Crystal record: In4NP2As (C2)

In4NP2As was modelled from Al4NP2As (Pmm2; itself made from AlP by substitution) by replacing Al by Ga, then replacing Ga by In, then rearranging the N and P atoms into a pattern of space group C2.

Structure relaxed by r2SCAN in our DFT code. Also run on that structure: the hybrid HSE06 (our DFT code). Relaxed separately: PBEsol (our DFT code).

Computing times, on virtual CPUs of a shared Intel Xeon server
Method | k-points | One run
r2SCAN (our DFT code) | 5×5×5 | 2.6 min on 4 CPUs
r2SCAN (VASP) | 5×5×5 | not given
PBEsol (our DFT code) | 5×5×5 | 3.5 min on 2 CPUs
r2SCAN (our DFT code, second run) | 5×5×5 | 2.9 min on 2 CPUs
HISS (our DFT code) | 3×3×3 | 3.1 min on 2 CPUs
HSE06 (our DFT code) | 3×3×3 | 2.9 min on 2 CPUs
One run is the wall time to compute the 16-atom cell from scratch, at fixed geometry with those k-points, plus any analysis of its bands, orbitals and charges, which differs between methods.

The formation energy's elemental references include orthorhombic P.

Band gap (eV): r2SCAN gives 0.03, HSE06 gives 0.36, PBEsol gives 0.00
Formation energy (eV/atom): r2SCAN gives −0.218, PBEsol gives −0.071
Volume per atom (Å³): r2SCAN gives 23.32, PBEsol gives 23.02

The r2SCAN gap is so narrow that the bands may be crossed or inverted. The hybrid HISS in our DFT code disagrees on the band gap, giving 0.73 eV.

At 0 K, the machine-learned potential PET-OMat-S finds no imaginary vibration in a supercell of 64 atoms.

The crystal is monoclinic (C2). Its primitive cell in fractional coordinates:
a, b, c = 5.739, 5.747, 12.02 Å; α, β, γ = 103.84°, 103.82°, 89.95°
P 0.3247 0.8247 0.1494
P 0.8158 0.3158 0.1316
P 0.056 0.556 0.612
P 0.4424 0.4424 0.3848
In 0.0269 0.0042 0.0065
In 0.4796 0.5024 0.0065
In 0.4014 0.8775 0.7215
In 0.8201 0.344 0.7215
In 0.2479 0.2044 0.4976
In 0.7497 0.7931 0.4976
In 0.0995 0.6534 0.2742
In 0.6748 0.1208 0.2742
N 0.5534 0.0534 0.6069
N 0.9439 0.9439 0.3877
As 0.1771 0.1771 0.8543
As 0.6868 0.6868 0.8737